Relaxed structures from a DFT study of As on O's site in ZnInGaO4 (R3m)

They can include metastable forms and reference structures, such as a clean host or a free molecule. Learned potentials proposed many of the starting structures, and made any amorphous part.

A periodic cell (AsGa25In25O99Zn25, charge +5), relaxed in r2SCAN:
175
Lattice="-8.2766 -4.7785 8.5883 0 9.557 8.5883 -8.2766 4.7785 -8.5883" pbc="T T T"
Ga -9.923 3.848 -6.055
Ga -6.618 3.822 -6.067
Ga -8.291 6.673 -6.055
O -8.272 4.778 -5.994
O -6.59 3.806 -4.108
O -9.908 3.856 -4.043
O -8.291 6.656 -4.043
In -11.644 4.702 -3.176
In -9.892 7.736 -3.176
In -6.606 1.897 -3.062
In -3.306 1.91 -3.063
In -8.216 4.746 -3.1
In -4.943 4.774 -3.062
In -13.278 1.887 -3.034
In -9.935 1.896 -3.045
In -6.607 7.659 -3.045
In -8.272 10.559 -3.034
O -11.603 2.879 -1.996
O -4.966 2.868 -2
O -6.65 5.725 -1.95
O -8.293 8.613 -1.996
O -8.282 2.901 -1.949
O -10.103 5.837 -1.756
Zn -11.817 6.824 -1.077
Zn -8.264 2.528 -0.068
Zn -4.928 2.847 -0.068
Zn -6.319 5.896 -0.07
Zn -13.271 0.01 0.013
Zn -3.3 0.029 -0.048
Zn -11.608 2.813 -0.043
As -9.699 5.604 0.037
Zn -8.24 8.65 -0.042
Zn -6.644 11.49 0.013
O -11.351 4.953 0.418
O -9.963 7.359 0.419
O -9.964 1.906 0.554
O -6.567 1.91 0.565
O -3.318 1.919 0.606
O -13.262 1.952 0.561
O -4.936 4.735 0.564
O -6.632 7.68 0.554
O -8.322 10.513 0.561
O -8.281 3.001 2.32
O -6.738 5.674 2.32
O -11.594 2.941 2.415
O -13.205 5.676 2.357
O -9.841 5.684 2.444
O -11.517 8.601 2.357
O -8.342 8.574 2.416
Ga -11.593 -0.945 2.527
Ga -8.282 -0.947 2.53
Ga -4.983 -0.94 2.527
O -13.25 0.023 2.513
O -9.933 0.037 2.51
O -6.631 0.025 2.514
Ga -13.255 1.921 2.534
Ga -9.941 1.939 2.537
Ga -6.638 1.919 2.511
Ga -3.305 1.91 2.533
Ga -4.98 4.791 2.511
Ga -1.676 4.787 2.526
O -3.336 5.732 2.514
Ga -13.195 7.62 2.546
Ga -6.649 7.642 2.537
Ga -3.32 7.647 2.53
O -4.997 8.586 2.51
Ga -8.291 10.522 2.534
Ga -4.977 10.514 2.527
O -6.644 11.466 2.513
O -3.312 0.008 2.646
O -14.926 2.835 2.593
O -1.661 2.868 2.645
Ga -14.947 4.735 2.585
Ga -11.573 10.58 2.585
O -9.917 11.512 2.593
O -4.974 2.873 2.666
Ga -11.555 4.788 2.661
Ga -9.923 7.617 2.662
Ga -8.249 4.764 2.893
O -11.584 -0.951 4.463
O -8.298 -0.966 4.467
O -5.046 -0.962 4.486
O -13.213 1.931 4.487
O -6.746 1.911 4.465
O -9.908 1.982 4.466
O -14.87 4.81 4.494
O -11.552 4.82 4.539
O -5.027 4.889 4.465
O -1.688 4.854 4.486
O -13.188 7.616 4.456
O -9.95 7.597 4.54
O -6.669 7.592 4.466
O -3.311 7.672 4.467
O -11.599 10.475 4.494
O -8.278 10.481 4.487
O -4.967 10.51 4.463
O -3.314 1.916 4.563
O -8.28 4.782 4.699
In -5.068 2.928 5.284
In -8.293 -2.879 5.536
In -9.944 -0.003 5.519
In -6.675 -0.02 5.545
In -3.32 5.794 5.545
In -4.968 8.616 5.519
In -1.652 8.624 5.536
In -11.588 2.867 5.599
In -13.246 5.747 5.629
In -14.896 8.602 5.556
In -11.599 8.601 5.63
In -8.276 8.604 5.599
In -8.305 2.844 5.726
In -6.614 5.773 5.726
In -9.954 5.748 5.765
O -9.942 -1.911 6.595
O -6.641 -1.916 6.605
O -11.583 0.948 6.61
O -8.289 0.913 6.644
O -13.255 3.817 6.632
O -6.553 3.785 6.629
O -14.906 6.708 6.628
O -4.934 6.724 6.644
O -1.66 6.712 6.605
O -13.261 9.557 6.628
O -9.932 9.573 6.632
O -6.612 9.559 6.611
O -3.315 9.568 6.596
O -4.943 0.961 6.667
O -9.964 3.803 6.699
O -3.302 3.803 6.668
O -11.621 6.71 6.687
O -8.275 6.73 6.699
Zn -9.947 -1.93 8.54
Zn -6.686 -2.001 8.552
Zn -8.349 0.931 8.611
Zn -11.539 0.951 8.574
Zn -6.601 3.815 8.604
Zn -13.208 3.87 8.601
Zn -4.979 6.771 8.61
Zn -1.61 6.797 8.552
Zn -9.954 9.506 8.601
Zn -6.592 9.52 8.574
Zn -5.217 0.826 8.737
Zn -9.935 3.813 8.674
Zn -3.322 4.11 8.736
Zn -11.605 6.701 8.663
Zn -8.269 6.699 8.674
O -4.847 2.801 9.045
O -8.243 2.837 9.137
O -9.937 5.738 9.148
O -6.576 5.725 9.137
O -8.329 -2.885 9.178
O -9.958 -0.05 9.173
O -6.754 -0.118 9.201
O -11.612 2.842 9.154
O -13.276 5.747 9.158
O -3.274 5.913 9.202
O -14.926 8.619 9.157
O -11.614 8.626 9.158
O -8.265 8.637 9.154
O -4.933 8.654 9.174
O -1.665 8.661 9.179
O -6.55 3.783 11.012
O -8.291 0.948 11.119
Ga -8.259 2.861 11.115
O -9.922 3.81 11.058
Ga -9.933 5.736 11.114
Ga -6.607 5.724 11.116
O -11.595 6.695 11.082
O -8.26 6.689 11.058
O -4.966 6.709 11.12
O -8.253 2.893 13.049
O -9.931 5.735 13.043
O -6.63 5.703 13.049
O -8.28 4.782 15.194
Zn -8.283 4.785 17.143

A periodic cell (AsGa25In25O99Zn25, charge +4, atomic moments summing to 0.7 μB), relaxed in r2SCAN:
175
Lattice="-8.2766 -4.7785 8.5883 0 9.557 8.5883 -8.2766 4.7785 -8.5883" pbc="T T T"
Ga -9.905 3.808 -6.129
Ga -6.632 3.806 -6.062
Ga -8.304 6.69 -6.061
O -8.284 4.78 -6.041
O -9.887 3.828 -4.117
O -6.619 3.806 -4.103
O -8.33 6.681 -4.076
In -6.621 1.901 -3.055
In -3.316 1.911 -3.056
In -8.228 4.773 -3.11
In -9.934 7.731 -3.092
In -13.288 1.892 -3.005
In -9.948 1.919 -3.029
In -4.956 4.77 -3.037
In -6.63 7.666 -3.043
In -8.294 10.55 -3.036
O -4.982 2.865 -1.986
O -11.584 3.046 -1.978
O -6.642 5.734 -1.971
O -8.295 8.615 -1.976
O -8.31 2.921 -1.943
O -9.804 5.863 -1.787
Zn -11.434 4.921 -1.164
Zn -8.283 2.514 -0.07
Zn -4.965 2.872 -0.042
Zn -3.331 5.743 -0.011
As -9.259 5.87 0.005
Zn -6.462 5.892 -0.049
Zn -8.189 8.717 -0.042
Zn -6.636 11.478 -0.01
Zn -11.684 2.658 0.112
O -9.856 7.493 0.465
O -13.347 1.845 0.596
O -9.969 1.873 0.565
O -6.596 1.892 0.557
O -3.331 1.888 0.554
O -11.91 4.627 0.626
O -5.006 4.774 0.557
O -6.604 7.72 0.575
O -8.308 10.544 0.574
O -8.286 2.984 2.339
O -6.778 5.683 2.35
Ga -5.05 -1.001 2.423
O -9.875 5.673 2.394
Ga -11.6 -0.957 2.543
Ga -8.296 -0.949 2.54
O -13.264 -0.02 2.542
O -9.943 0.017 2.522
O -6.65 0.028 2.481
Ga -6.63 1.925 2.537
Ga -3.321 1.96 2.463
O -11.61 2.83 2.524
O -4.987 2.876 2.527
O -1.672 2.88 2.545
Ga -5.029 4.784 2.532
Ga -1.706 4.797 2.526
O -13.289 5.738 2.543
O -3.379 5.727 2.523
Ga -6.652 7.649 2.546
Ga -3.339 7.645 2.537
O -11.529 8.561 2.456
O -8.332 8.586 2.484
O -5.001 8.594 2.546
Ga -11.579 10.499 2.521
Ga -8.296 10.516 2.54
Ga -4.984 10.511 2.537
O -9.947 11.476 2.531
O -6.649 11.457 2.536
O -3.352 -0.014 2.635
Ga -13.29 1.88 2.574
Ga -9.94 1.916 2.563
O -14.933 2.854 2.57
Ga -11.64 4.748 2.559
Ga -14.956 4.763 2.575
Ga -13.244 7.648 2.565
Ga -9.926 7.603 2.649
Ga -8.302 4.76 2.891
O -5.154 -1.056 4.394
O -11.588 -0.948 4.483
O -8.292 -0.947 4.485
O -13.259 1.912 4.509
O -6.655 1.918 4.503
O -9.876 1.957 4.49
O -3.306 1.966 4.465
O -14.925 4.792 4.503
O -11.552 4.806 4.482
O -5.063 4.803 4.479
O -1.689 4.823 4.474
O -9.943 7.588 4.544
O -6.67 7.582 4.477
O -3.327 7.648 4.476
O -13.228 7.68 4.493
O -11.61 10.536 4.491
O -8.306 10.506 4.498
O -4.981 10.514 4.478
O -8.301 4.768 4.696
In -3.439 -0.063 4.885
In -8.296 -2.869 5.544
In -9.945 -0.001 5.549
In -3.341 5.756 5.533
In -4.985 8.6 5.516
In -1.671 8.612 5.538
In -6.667 -0.014 5.58
In -11.594 2.872 5.558
In -4.987 2.884 5.552
In -13.259 5.751 5.553
In -14.917 8.611 5.562
In -11.606 8.61 5.6
In -8.288 8.599 5.58
In -8.291 2.839 5.725
In -9.979 5.737 5.747
In -6.624 5.748 5.709
O -9.946 -1.911 6.605
O -6.629 -1.907 6.631
O -4.845 0.901 6.606
O -11.59 0.962 6.609
O -13.252 3.837 6.606
O -3.318 3.811 6.601
O -14.91 6.705 6.614
O -4.955 6.708 6.634
O -1.679 6.7 6.601
O -13.254 9.577 6.638
O -9.953 9.588 6.627
O -6.636 9.56 6.602
O -3.334 9.561 6.576
O -8.28 0.919 6.665
O -9.978 3.798 6.688
O -6.594 3.787 6.683
O -11.642 6.711 6.666
O -8.292 6.723 6.683
Zn -1.676 6.705 8.55
Zn -3.322 9.562 8.504
Zn -9.946 -1.915 8.555
Zn -6.681 -1.941 8.593
Zn -8.374 0.943 8.636
Zn -3.363 3.825 8.554
Zn -13.205 3.88 8.572
Zn -11.616 6.692 8.641
Zn -4.951 6.653 8.597
Zn -13.298 9.502 8.602
Zn -9.965 9.48 8.595
Zn -6.62 9.515 8.559
Zn -5.241 1.015 8.712
Zn -9.958 3.816 8.66
Zn -6.648 3.835 8.654
Zn -8.289 6.697 8.653
O -6.624 5.742 9.149
O -3.282 5.692 9.138
O -4.951 8.597 9.113
O -1.697 8.62 9.138
O -8.326 -2.882 9.164
O -6.748 -0.051 9.19
O -10.006 -0.024 9.162
O -11.627 2.856 9.165
O -8.289 2.852 9.158
O -4.959 2.867 9.167
O -13.277 5.749 9.168
O -9.952 5.74 9.156
O -14.952 8.588 9.16
O -11.622 8.609 9.167
O -8.285 8.624 9.157
O -4.958 6.657 11.046
O -8.322 0.957 11.116
Ga -8.293 2.867 11.129
O -9.952 3.818 11.085
O -6.621 3.815 11.083
Ga -9.945 5.735 11.123
Ga -6.632 5.727 11.124
O -11.604 6.691 11.104
O -8.28 6.698 11.089
O -8.283 2.887 13.066
O -9.937 5.738 13.058
O -6.632 5.731 13.066
O -8.294 4.787 15.197
Zn -8.293 4.785 17.147

A periodic cell (AsGa9In9O35Zn9, charge +3), relaxed in r2SCAN:
63
Lattice="-4.966 -8.6013 0 4.966 -8.6013 0 -1.6553 -4.7785 8.5883" pbc="T T T"
Zn 1.683 -8.587 0.03
Zn 3.283 -5.731 0.032
Zn -0.676 -11.149 0.074
Zn -3.376 -6.417 0.128
O -3.29 -9.553 0.547
O -0.153 -15.517 0.585
O -1.916 -12.434 0.568
O 3.284 -9.659 0.564
O -0.01 -9.487 0.564
O -1.588 -6.701 0.579
O 1.616 -6.688 0.565
O -0.129 -3.806 0.563
O 1.622 -14.257 2.311
O 0.034 -11.521 2.316
Ga -0.051 -15.287 2.51
O -1.669 -14.315 2.467
Ga -1.71 -12.425 2.542
O -3.366 -11.475 2.543
O 3.169 -11.545 2.473
Ga -3.276 -9.579 2.492
Ga 3.28 -9.612 2.511
O -1.638 -8.585 2.521
O 1.667 -8.602 2.514
Ga 1.662 -6.685 2.525
Ga -0.057 -3.799 2.536
Ga 0.016 -9.552 2.553
Ga -1.623 -6.661 2.553
O 0.032 -5.697 2.607
O 0.003 -17.235 2.665
Ga 1.582 -12.447 2.813
O 0.018 -15.164 4.429
O -3.208 -9.618 4.44
O -1.651 -18.194 4.494
O -3.202 -15.315 4.526
O -1.583 -12.387 4.459
O -4.988 -12.301 4.54
O 0.03 -9.623 4.469
O -1.67 -6.619 4.451
O 1.621 -12.422 4.635
In 0.108 -17.144 5.114
In -1.612 -14.274 5.532
In -3.244 -11.46 5.504
In -1.601 -8.579 5.493
In 1.657 -8.625 5.524
In 0.029 -5.704 5.488
In 3.304 -11.443 5.64
In 1.686 -14.322 5.652
In -0.01 -11.45 5.699
O -3.273 -7.657 6.448
O -3.287 -13.347 6.588
O -1.676 -10.477 6.617
O 0.04 -7.614 6.567
O -1.588 -4.754 6.628
O -0.014 -13.402 6.66
O 1.679 -10.47 6.655
O -1.454 -16.4 6.76
O -4.986 -10.239 6.785
As -0.525 -17.483 8.013
Zn 1.554 -16.306 8.459
Zn -3.297 -13.35 8.549
Zn -0.212 -7.64 8.515
Zn -1.715 -4.973 8.547
Zn -1.634 -10.469 8.567

A periodic cell (AsGa9In9O35Zn9, charge +3), relaxed in r2SCAN:
63
Lattice="-4.966 -8.6013 0 4.966 -8.6013 0 -1.6553 -4.7785 8.5883" pbc="T T T"
Zn -1.631 -14.336 0.021
As 1.814 -13.635 0.031
Zn -1.547 -8.581 0.04
Zn 1.642 -8.552 0.033
Zn 0.046 -5.604 0.004
Zn 4.7 -8.981 0.152
O -1.85 -6.409 0.441
O -1.675 -12.397 0.545
O -3.316 -9.444 0.515
O -0.22 -15.629 0.574
O 3.084 -9.8 0.615
O 0.011 -9.524 0.591
O 1.612 -6.653 0.552
O 0.05 -3.707 0.599
O 0.122 -11.481 2.334
O 1.615 -14.179 2.362
O -1.637 -8.455 2.383
Ga -0.046 -15.325 2.48
O -1.646 -14.294 2.468
Ga -1.613 -12.395 2.514
O -3.253 -11.401 2.539
Ga -3.282 -9.498 2.521
O 1.668 -8.546 2.54
Ga 1.66 -6.637 2.515
O -0.02 -5.678 2.486
Ga 0.031 -3.755 2.543
O -0.038 -17.286 2.559
O 3.239 -11.529 2.599
Ga 3.247 -9.597 2.576
Ga 0.025 -9.505 2.555
Ga -1.683 -6.565 2.574
Ga 1.626 -12.391 2.883
O 0.057 -15.212 4.418
O -1.643 -18.119 4.519
O -3.274 -15.206 4.481
O -1.551 -12.366 4.465
O -4.942 -12.316 4.504
O -0.003 -9.557 4.462
O -3.24 -9.468 4.46
O -1.689 -6.559 4.488
O 1.634 -12.412 4.694
In 0.05 -17.105 5.431
In -1.623 -14.27 5.528
In -3.211 -11.392 5.452
In 3.31 -11.379 5.52
In 0.035 -5.668 5.506
In -1.613 -8.52 5.55
In 1.663 -8.535 5.553
In 1.66 -14.305 5.683
In 0 -11.393 5.726
O -1.583 -16.195 6.612
O -1.656 -10.417 6.636
O 1.705 -10.426 6.639
O -3.281 -7.595 6.596
O 0.027 -7.56 6.584
O -0.017 -13.357 6.666
O -3.35 -13.227 6.668
O -4.831 -10.44 6.7
O -1.517 -4.657 6.732
Zn -5.295 -12.126 7.939
Zn -4.947 -16.191 8.547
Zn -1.861 -16.107 8.517
Zn -3.376 -7.838 8.56

A periodic cell (AsGa9In9O35Zn9, charge +2, atomic moments summing to 0.7 μB), relaxed in r2SCAN:
63
Lattice="-4.966 -8.6013 0 4.966 -8.6013 0 -1.6553 -4.7785 8.5883" pbc="T T T"
Zn -1.654 -14.32 0.027
Zn 3.319 -11.385 0.029
Zn 1.633 -8.636 0.032
Zn -3.379 -5.925 0.008
Zn -0.029 -5.719 0.018
Zn -4.938 -8.648 0.054
As 1.092 -12.179 0.356
O 1.638 -6.697 0.544
O -0.058 -15.368 0.602
O -1.84 -12.388 0.567
O -3.26 -9.595 0.565
O -0.109 -9.518 0.554
O 3.333 -9.515 0.603
O -1.68 -6.674 0.591
O -0.079 -3.816 0.6
O 0.279 -11.656 2.212
O -1.639 -14.341 2.522
O 1.684 -14.289 2.464
Ga -1.653 -12.444 2.496
O 3.283 -11.515 2.523
Ga -3.277 -9.581 2.545
Ga 0.02 -9.582 2.491
O 1.66 -8.629 2.51
Ga 1.648 -6.695 2.492
O -0.004 -5.735 2.51
O 0.038 -17.23 2.554
Ga 0.016 -15.312 2.551
O -3.31 -11.488 2.587
Ga 3.334 -9.574 2.551
O -1.63 -8.612 2.565
Ga -1.635 -6.708 2.567
Ga 0.009 -3.835 2.571
Ga 1.802 -12.514 2.979
O -3.312 -15.299 4.428
O -1.511 -12.364 4.416
O 0.018 -9.721 4.413
O -1.621 -18.224 4.487
O 0.085 -15.279 4.479
O -4.983 -12.418 4.518
O -3.283 -9.571 4.488
O -1.674 -6.68 4.505
O 1.677 -12.447 4.754
In -1.618 -14.312 5.398
In 1.652 -8.649 5.397
In 0.031 -17.213 5.492
In -3.27 -11.473 5.498
In -1.631 -8.633 5.499
In 0.019 -5.746 5.524
In 1.682 -14.389 5.736
In 3.368 -11.463 5.719
In 0.008 -11.478 5.763
O -1.702 -16.213 6.477
O -3.256 -13.401 6.567
O -1.665 -10.505 6.638
O -3.284 -7.711 6.645
O 0.047 -7.681 6.57
O -0.041 -13.438 6.664
O -4.899 -10.493 6.653
O 1.685 -10.451 6.659
O -1.583 -4.816 6.688
Zn -2.518 -15.814 8.159
Zn -3.378 -13.266 8.528
Zn -0.202 -7.646 8.525

A periodic cell (AsGa9In9O35Zn9, charge +5), relaxed in r2SCAN:
63
Lattice="-4.966 -8.6013 0 4.966 -8.6013 0 -1.6553 -4.7785 8.5883" pbc="T T T"
Zn -4.901 -8.591 0.038
Zn 1.733 -8.595 0.017
Zn -3.177 -5.989 0.024
Zn 0.033 -5.747 0.005
Zn -1.57 -14.59 0.146
As 0.445 -11.488 0.142
Zn -1.552 -2.82 0.06
Zn 1.317 -2.617 0.092
O -1.154 -12.239 0.542
O 0.082 -9.759 0.517
O 0.117 -15.32 0.615
O -3.242 -9.469 0.614
O 3.361 -9.529 0.583
O -1.531 -6.749 0.618
O 1.666 -6.73 0.589
O 0.002 -3.873 0.604
O 3.275 -11.53 2.346
O -1.585 -14.277 2.388
O 1.736 -14.214 2.4
O -3.196 -11.499 2.384
O 0.215 -11.517 2.442
Ga 3.424 -9.587 2.498
O -1.556 -8.618 2.486
Ga 1.707 -6.621 2.514
O 0.069 -17.19 2.562
Ga 0.082 -15.271 2.595
Ga -1.548 -12.402 2.633
Ga 0.012 -9.602 2.554
Ga -3.23 -9.549 2.582
O 1.685 -8.625 2.603
Ga -1.58 -6.693 2.579
O 0.058 -5.727 2.616
Ga 0.065 -3.834 2.586
Ga 1.774 -12.441 2.946
O -1.516 -18.246 4.471
O 0.038 -15.267 4.538
O -3.187 -15.242 4.48
O -1.552 -12.393 4.513
O -4.938 -12.337 4.501
O -0.049 -9.664 4.479
O -3.25 -9.574 4.501
O -1.654 -6.699 4.526
O 1.727 -12.368 4.751
In 1.689 -8.662 4.846
In 0.078 -17.201 5.546
In 0.04 -5.694 5.516
In -1.597 -14.289 5.609
In -3.254 -11.456 5.586
In -1.647 -8.602 5.599
In 1.712 -14.353 5.722
In 0.017 -11.456 5.741
In 3.41 -11.445 5.762
O -3.269 -13.379 6.612
O 0.024 -13.391 6.69
O -1.632 -10.482 6.66
O -4.901 -10.428 6.724
O 1.693 -10.369 6.738
O -3.32 -7.671 6.722
O 0.003 -7.609 6.679
O -1.567 -4.786 6.682
O -1.638 -16.213 6.902
Zn -3.446 -17.122 7.344
Zn -3.267 -13.391 8.557

A periodic cell (AsGa9In9O35Zn9, charge +5), relaxed in HSE06:
63
Lattice="-4.966 -8.6013 0 4.966 -8.6013 0 -1.6553 -4.7785 8.5883" pbc="T T T"
Zn -1.593 -14.397 0.044
Zn 1.75 -8.606 0.045
Zn -3.277 -5.91 0.002
Zn -1.474 -2.791 0
As 0.263 -11.608 0.065
Zn -1.58 -8.404 0.18
Zn 1.533 -3.014 0.184
O -1.366 -12.27 0.447
O 0.022 -9.866 0.448
O -3.151 -9.638 0.47
O 0.053 -15.347 0.57
O 3.395 -9.56 0.57
O 1.685 -6.695 0.603
O -1.579 -6.583 0.638
O -0.045 -3.925 0.639
O 1.684 -14.222 2.377
O -3.224 -11.54 2.377
O 0.141 -11.537 2.44
O 3.238 -11.53 2.38
O -1.539 -8.622 2.377
O 0.102 -17.248 2.5
Ga 0.059 -15.311 2.529
O -1.595 -14.303 2.462
Ga -3.213 -9.601 2.522
Ga 3.368 -9.579 2.529
O 1.668 -8.649 2.462
Ga 1.707 -6.706 2.548
Ga -1.569 -12.432 2.634
Ga 0.061 -9.609 2.633
Ga -1.623 -6.669 2.582
Ga 0.008 -3.843 2.583
O 0.049 -5.75 2.744
Ga 1.716 -12.447 2.915
O -3.204 -9.606 4.444
O -1.594 -18.176 4.492
O -3.202 -15.341 4.524
O 0.056 -15.316 4.492
O -1.587 -12.379 4.519
O -4.93 -12.309 4.492
O 0.006 -9.621 4.518
O -1.728 -6.76 4.491
O 1.703 -12.44 4.714
In -0.031 -5.705 5.27
In 0.107 -17.251 5.426
In -1.552 -14.287 5.459
In 1.676 -8.696 5.457
In -3.262 -11.457 5.59
In -1.63 -8.63 5.589
In 1.691 -14.376 5.725
In 0.035 -11.476 5.733
In 3.375 -11.46 5.726
O -1.639 -10.509 6.642
O -1.531 -4.837 6.603
O -3.256 -13.427 6.656
O 0.001 -13.424 6.679
O 1.705 -10.472 6.678
O -4.902 -10.438 6.674
O -3.331 -7.718 6.673
O 0.078 -7.649 6.654
O -1.777 -16.164 6.861
Zn -3.487 -15.178 7.469
Zn -6.515 -13.431 8.571
Zn -1.58 -10.545 8.566

A periodic cell (AsGa9In9O35Zn9, charge +4, net moment 1 μB), relaxed in HSE06:
63
Lattice="-4.966 -8.6013 0 4.966 -8.6013 0 -1.6553 -4.7785 8.5883" pbc="T T T"
As 0.738 -11.367 0.009
Zn -4.878 -8.597 0.05
Zn 0.01 -5.722 0.035
Zn -1.55 -2.747 0.019
Zn -1.64 -14.48 0.169
Zn 1.467 -2.815 0.152
O 0.148 -9.742 0.481
O 0.061 -15.297 0.611
O -1.905 -12.542 0.644
O -3.251 -9.558 0.595
O 3.379 -9.484 0.625
O -1.576 -6.753 0.611
O 1.638 -6.741 0.622
O -0.088 -3.839 0.635
O 1.736 -14.22 2.423
O 0.138 -11.569 2.362
O 3.234 -11.492 2.444
O -1.553 -8.637 2.44
O -1.595 -14.361 2.541
Ga 0 -9.658 2.53
Ga 3.406 -9.563 2.536
Ga 1.687 -6.655 2.542
O 0.085 -17.185 2.571
Ga 0.08 -15.271 2.588
Ga -1.645 -12.444 2.561
O -3.312 -11.464 2.574
Ga -3.238 -9.557 2.576
O 1.649 -8.652 2.645
Ga -1.578 -6.7 2.578
O 0.048 -5.721 2.59
Ga -0.006 -3.821 2.617
Ga 1.707 -12.433 2.927
O -0.09 -9.716 4.445
O -1.526 -18.17 4.498
O -3.207 -15.261 4.503
O 0.096 -15.252 4.533
O -4.971 -12.374 4.549
O -1.549 -12.37 4.48
O -3.204 -9.541 4.514
O -1.604 -6.713 4.529
O 1.713 -12.357 4.738
In 1.61 -8.681 4.91
In 0.135 -17.188 5.487
In -1.572 -14.25 5.503
In -3.247 -11.449 5.535
In -1.596 -8.604 5.625
In 0.066 -5.715 5.576
In 1.744 -14.337 5.679
In 0.021 -11.447 5.742
In 3.404 -11.421 5.737
O -3.227 -13.368 6.597
O 0.189 -7.69 6.616
O 0.049 -13.378 6.656
O -1.624 -10.492 6.669
O -4.884 -10.412 6.689
O 1.742 -10.297 6.67
O -3.246 -7.646 6.667
O -1.564 -4.775 6.679
O -1.435 -16.101 6.828
Zn -3.097 -17.019 7.437
Zn -3.294 -13.409 8.553
Zn 0.123 -13.328 8.574
Zn -4.879 -10.8 8.572

A periodic cell (AsGa9In9O35Zn9, charge +3), relaxed in HSE06:
63
Lattice="-4.966 -8.6013 0 4.966 -8.6013 0 -1.6553 -4.7785 8.5883" pbc="T T T"
Zn 3.194 -11.39 0.029
Zn -4.874 -8.617 0.062
Zn 0.023 -5.699 0.056
Zn 1.362 -2.812 0.114
Zn 3.303 -5.936 0.162
O 0.157 -9.729 0.492
O 0.066 -15.298 0.596
O -3.231 -9.576 0.59
O 3.389 -9.491 0.627
O -1.563 -6.777 0.6
O 1.619 -6.793 0.618
O -0.202 -3.808 0.623
O -2.197 -12.696 0.716
O 0.107 -11.588 2.338
O 1.762 -14.198 2.368
Ga -1.701 -12.468 2.542
O 3.227 -11.47 2.507
Ga 0.029 -9.655 2.532
Ga 3.408 -9.552 2.537
O -1.538 -8.638 2.461
Ga 1.69 -6.671 2.534
O 0.06 -5.701 2.547
O 0.1 -17.178 2.56
Ga 0.103 -15.265 2.567
O -1.582 -14.396 2.572
O -3.35 -11.435 2.626
Ga -3.229 -9.551 2.578
Ga -1.556 -6.696 2.562
Ga -0.028 -3.801 2.603
O 1.669 -8.65 2.671
Ga 1.693 -12.422 2.913
O -1.503 -18.156 4.496
O -3.228 -15.245 4.485
O 0.176 -15.21 4.483
O -1.55 -12.365 4.464
O -0.032 -9.695 4.456
O -3.188 -9.519 4.522
O -1.567 -6.693 4.51
O -4.966 -12.379 4.551
O 1.721 -12.35 4.724
In 1.663 -8.646 5.01
In 0.154 -17.146 5.499
In -1.543 -14.258 5.477
In -3.236 -11.44 5.53
In -1.567 -8.588 5.618
In 0.089 -5.705 5.587
In 1.773 -14.322 5.681
In 0.038 -11.436 5.737
In 3.421 -11.404 5.725
O -1.394 -16.083 6.648
O -3.205 -13.356 6.595
O 0.071 -13.36 6.646
O 0.237 -7.691 6.639
O -1.602 -10.479 6.673
O -4.86 -10.41 6.694
O 1.764 -10.29 6.688
O -3.191 -7.619 6.651
O -1.541 -4.759 6.687
Zn -3.06 -17.036 7.619
As -1.036 -16.221 8.576
Zn -3.25 -13.441 8.554
Zn 0.11 -13.383 8.571
Zn -4.859 -10.784 8.582

A periodic cell (AsGa9In9O35Zn9, charge +2, net moment 1 μB), relaxed in HSE06:
63
Lattice="-4.966 -8.6013 0 4.966 -8.6013 0 -1.6553 -4.7785 8.5883" pbc="T T T"
Zn 1.647 -8.594 0.038
Zn 0.003 -5.678 0.011
Zn -0.092 -0.173 0.001
Zn -1.674 -14.283 0.051
Zn -3.322 -6.643 0.101
O -0.133 -15.48 0.599
O -1.787 -12.364 0.589
O 0.007 -9.603 0.581
O 3.268 -9.643 0.589
O -3.297 -9.496 0.578
O -1.545 -6.811 0.607
O 1.632 -6.678 0.568
O 0.043 -3.778 0.599
O 1.659 -14.274 2.404
O 0.108 -11.537 2.403
Ga -0.036 -15.271 2.533
O -1.658 -14.29 2.471
Ga -1.649 -12.387 2.531
O 3.216 -11.534 2.478
Ga 0.025 -9.584 2.55
Ga 3.279 -9.588 2.542
Ga -3.298 -9.538 2.544
O 1.656 -8.59 2.522
Ga 1.645 -6.655 2.512
O -0.003 -5.668 2.547
O -0.018 -17.212 2.629
O -3.316 -11.432 2.604
O -1.631 -8.604 2.594
Ga -1.616 -6.675 2.576
Ga -0.008 -3.775 2.561
Ga 1.65 -12.457 2.863
O -3.314 -15.223 4.449
O 0.032 -15.144 4.434
O -1.656 -18.181 4.497
O -1.586 -12.348 4.472
O 0.019 -9.591 4.487
O -3.312 -9.525 4.506
O -1.667 -6.592 4.479
O -4.999 -12.271 4.558
O 1.652 -12.383 4.674
In 0.005 -17.065 5.31
In -1.655 -14.244 5.495
In -3.25 -11.409 5.489
In -1.633 -8.545 5.494
In 1.64 -8.549 5.489
In 0.008 -5.66 5.512
In 1.666 -14.28 5.657
In -0.01 -11.408 5.711
In 3.297 -11.384 5.674
O -1.668 -16.153 6.48
O -3.281 -7.587 6.507
O -3.319 -13.283 6.588
O -1.688 -10.436 6.628
O 0.003 -7.576 6.566
O -0.028 -13.349 6.66
O 1.665 -10.413 6.668
O -1.599 -4.707 6.66
O -4.979 -10.237 6.823
As -0.152 -17.678 8.326
Zn -1.991 -16.135 8.431
Zn -3.224 -13.47 8.539
Zn -3.206 -7.673 8.506
Zn -0.058 -7.591 8.53
